Relaxed structures: YScV2O8

In YScV2O8, every Sc atom was replaced by Al, Ga, In or Lu. Each began in the structure of YScV2O8, and the atoms and the lattice relaxed within its symmetry.

YScV2O8 (I-4), relaxed in AM05 (VASP):
{"group": "I-4", "cell": {"a": 4.94, "c": 10.883}, "sites": [["O", "8g", 0.1464, 0.2418, 0.8348], ["O", "8g", 0.161, 0.7408, 0.4212], ["Sc", "2a", 0, 0, 0], ["V", "2b", 0, 0, 0.5], ["V", "2d", 0, 0.5, 0.75], ["Y", "2c", 0, 0.5, 0.25]]}

YScV2O8 (I-4), relaxed in r2SCAN+D3(BJ)-ATM (our DFT code):
{"group": "I-4", "cell": {"a": 4.932, "c": 10.88}, "sites": [["O", "8g", 0.1456, 0.2433, 0.8345], ["O", "8g", 0.1609, 0.7423, 0.4216], ["Sc", "2a", 0, 0, 0], ["V", "2b", 0, 0, 0.5], ["V", "2d", 0, 0.5, 0.75], ["Y", "2c", 0, 0.5, 0.25]]}

YAlV2O8 (I-4), unstable to distortion according to a learned potential, relaxed in PBEsol (our DFT code) (doubtful: two programs disagree under PBEsol):
{"group": "I-4", "cell": {"a": 4.783, "c": 10.91}, "sites": [["Al", "2a", 0, 0, 0], ["O", "8g", 0.1587, 0.2457, 0.8362], ["O", "8g", 0.1846, 0.7287, 0.4293], ["V", "2b", 0, 0, 0.5], ["V", "2d", 0, 0.5, 0.75], ["Y", "2c", 0, 0.5, 0.25]]}

YAlV2O8 (I-4), unstable to distortion according to a learned potential, relaxed in AM05 (VASP):
{"group": "I-4", "cell": {"a": 4.793, "c": 10.969}, "sites": [["Al", "2a", 0, 0, 0], ["O", "8g", 0.1605, 0.2457, 0.8359], ["O", "8g", 0.1861, 0.7279, 0.4297], ["V", "2b", 0, 0, 0.5], ["V", "2d", 0, 0.5, 0.75], ["Y", "2c", 0, 0.5, 0.25]]}

YAlV2O8 (I-4), unstable to distortion according to a learned potential, relaxed in r2SCAN+D3(BJ)-ATM (our DFT code):
{"group": "I-4", "cell": {"a": 4.775, "c": 11.008}, "sites": [["Al", "2a", 0, 0, 0], ["O", "8g", 0.1612, 0.248, 0.8353], ["O", "8g", 0.1875, 0.7285, 0.4308], ["V", "2b", 0, 0, 0.5], ["V", "2d", 0, 0.5, 0.75], ["Y", "2c", 0, 0.5, 0.25]]}

YGaV2O8 (I-4), unstable to distortion according to a learned potential, relaxed in PBEsol (our DFT code):
{"group": "I-4", "cell": {"a": 4.815, "c": 11.04}, "sites": [["Ga", "2a", 0, 0, 0], ["O", "8g", 0.1616, 0.2487, 0.8345], ["O", "8g", 0.179, 0.7316, 0.4276], ["V", "2b", 0, 0, 0.5], ["V", "2d", 0, 0.5, 0.75], ["Y", "2c", 0, 0.5, 0.25]]}

YGaV2O8 (I-4), unstable to distortion according to a learned potential, relaxed in AM05 (VASP):
{"group": "I-4", "cell": {"a": 4.825, "c": 11.114}, "sites": [["Ga", "2a", 0, 0, 0], ["O", "8g", 0.1638, 0.249, 0.8341], ["O", "8g", 0.1805, 0.7308, 0.4281], ["V", "2b", 0, 0, 0.5], ["V", "2d", 0, 0.5, 0.75], ["Y", "2c", 0, 0.5, 0.25]]}

YGaV2O8 (I-4), unstable to distortion according to a learned potential, relaxed in r2SCAN+D3(BJ)-ATM (our DFT code):
{"group": "I-4", "cell": {"a": 4.81, "c": 11.099}, "sites": [["Ga", "2a", 0, 0, 0], ["O", "8g", 0.1625, 0.25, 0.834], ["O", "8g", 0.1813, 0.7317, 0.4288], ["V", "2b", 0, 0, 0.5], ["V", "2d", 0, 0.5, 0.75], ["Y", "2c", 0, 0.5, 0.25]]}

YInV2O8 (I-4), relaxed in AM05 (VASP):
{"group": "I-4", "cell": {"a": 4.969, "c": 11.06}, "sites": [["In", "2a", 0, 0, 0], ["O", "8g", 0.1501, 0.2447, 0.8326], ["O", "8g", 0.1558, 0.7422, 0.4204], ["V", "2b", 0, 0, 0.5], ["V", "2d", 0, 0.5, 0.75], ["Y", "2c", 0, 0.5, 0.25]]}

YInV2O8 (I-4), relaxed in r2SCAN+D3(BJ)-ATM (our DFT code):
{"group": "I-4", "cell": {"a": 4.957, "c": 11.033}, "sites": [["In", "2a", 0, 0, 0], ["O", "8g", 0.1486, 0.2457, 0.8327], ["O", "8g", 0.1563, 0.7435, 0.4209], ["V", "2b", 0, 0, 0.5], ["V", "2d", 0, 0.5, 0.75], ["Y", "2c", 0, 0.5, 0.25]]}

YLuV2O8 (I-4), relaxed in r2SCAN (our DFT code):
{"group": "I-4", "cell": {"a": 4.999, "c": 11.096}, "sites": [["Lu", "2a", 0, 0, 0], ["O", "8g", 0.1446, 0.2454, 0.8319], ["O", "8g", 0.1502, 0.7452, 0.4203], ["V", "2b", 0, 0, 0.5], ["V", "2d", 0, 0.5, 0.75], ["Y", "2c", 0, 0.5, 0.25]]}

YLuV2O8 (I-4), relaxed in AM05 (VASP):
{"group": "I-4", "cell": {"a": 4.999, "c": 11.076}, "sites": [["Lu", "2a", 0, 0, 0], ["O", "8g", 0.1459, 0.244, 0.8322], ["O", "8g", 0.1505, 0.7437, 0.4196], ["V", "2b", 0, 0, 0.5], ["V", "2d", 0, 0.5, 0.75], ["Y", "2c", 0, 0.5, 0.25]]}

YLuV2O8 (I-4), relaxed in r2SCAN+D3(BJ)-ATM (our DFT code):
{"group": "I-4", "cell": {"a": 4.989, "c": 11.065}, "sites": [["Lu", "2a", 0, 0, 0], ["O", "8g", 0.1451, 0.2454, 0.8321], ["O", "8g", 0.1507, 0.7452, 0.4201], ["V", "2b", 0, 0, 0.5], ["V", "2d", 0, 0.5, 0.75], ["Y", "2c", 0, 0.5, 0.25]]}

YGaV2O8 (I-4), held on the lattice of YScV2O8, relaxed in r2SCAN (our DFT code):
{"group": "I-4", "cell": {"a": 4.941, "c": 10.914}, "sites": [["Ga", "2a", 0, 0, 0], ["O", "8g", 0.1527, 0.2456, 0.8336], ["O", "8g", 0.1739, 0.7371, 0.4268], ["V", "2b", 0, 0, 0.5], ["V", "2d", 0, 0.5, 0.75], ["Y", "2c", 0, 0.5, 0.25]]}

YGaV2O8 (I-4), held on the lattice of YScV2O8, relaxed in PBEsol (our DFT code):
{"group": "I-4", "cell": {"a": 4.923, "c": 10.843}, "sites": [["Ga", "2a", 0, 0, 0], ["O", "8g", 0.1529, 0.2447, 0.8345], ["O", "8g", 0.1725, 0.7365, 0.4255], ["V", "2b", 0, 0, 0.5], ["V", "2d", 0, 0.5, 0.75], ["Y", "2c", 0, 0.5, 0.25]]}

YGaV2O8 (I-4), held on the lattice of YScV2O8, relaxed in AM05 (VASP):
{"group": "I-4", "cell": {"a": 4.94, "c": 10.884}, "sites": [["Ga", "2a", 0, 0, 0], ["O", "8g", 0.154, 0.2443, 0.8342], ["O", "8g", 0.1732, 0.7359, 0.4256], ["V", "2b", 0, 0, 0.5], ["V", "2d", 0, 0.5, 0.75], ["Y", "2c", 0, 0.5, 0.25]]}

YGaV2O8 (I-4), held on the lattice of YScV2O8, relaxed in r2SCAN+D3(BJ)-ATM (our DFT code):
{"group": "I-4", "cell": {"a": 4.932, "c": 10.88}, "sites": [["Ga", "2a", 0, 0, 0], ["O", "8g", 0.1528, 0.2453, 0.834], ["O", "8g", 0.1741, 0.737, 0.4265], ["V", "2b", 0, 0, 0.5], ["V", "2d", 0, 0.5, 0.75], ["Y", "2c", 0, 0.5, 0.25]]}
